Crystal record: TiZr2NbSi4 (Pmmm)

The starting structure is that of TiSi (Pmm2), with 1/2 of the Ti replaced by Zr and 1/4 of the Ti replaced by Nb in one ordered arrangement.

How was it computed?
We optimised the atoms and lattice with plane-wave PBE in our DFT code, keeping the symmetry. For comparison we relaxed it with the machine-learned potential PET-MAD-S 1.6.

Computing times, on virtual CPUs of a shared Intel Xeon (Granite Rapids) server
Method | k-points | One run
PBE (our DFT code) | 10×5×8 | 88 s on 1 CPU
r2SCAN (VASP) | 10×5×8 | not given
PET-MAD-S 1.6 | n/a | under 1 s on 1 CPU
One run is the wall time to compute the 8-atom cell from scratch, at fixed geometry with those k-points, plus any analysis of its bands, orbitals and charges, which differs between methods.

A machine-learned potential finds that this structure, once disturbed, distorts and gains at least 312 meV per atom. The density of states is a broadened average over interpolated bands, and can be 20% or more from the value at the Fermi level itself. PBE: This metal's shear constants change too much with the k-mesh or smearing to give.

Where are the atoms?
The crystal is orthorhombic (Pmmm). Its primitive cell in POSCAR format:
TiZr2NbSi4
1.0
3.7602 0 0
0 7.6108 0
0 0 4.664
Si Ti Zr Nb
4 1 2 1
Direct
0 0.7349 0.5508
0 0.2651 0.5508
0.5 0.2597 0.0508
0.5 0.7403 0.0508
0.5 0.5 0.5508
0.5 0 0.5508
0 0 0.0508
0 0.5 0.0508

What is known of its stability?
At 0 K, PET-MAD-S 1.6 finds it unstable, with imaginary vibration at the zone centre (down to 116i cm⁻¹).

What does the calculation predict?
Formation energy (eV/atom): PBE gives −0.484, PET-MAD-S 1.6 gives −0.459
Volume per atom (Å³): PBE gives 16.68, PET-MAD-S 1.6 gives 16.69
Bulk modulus (GPa): PBE gives 128
Density of states at E_F (states/eV per atom): PBE gives 0.53

It has no band gap in PBE.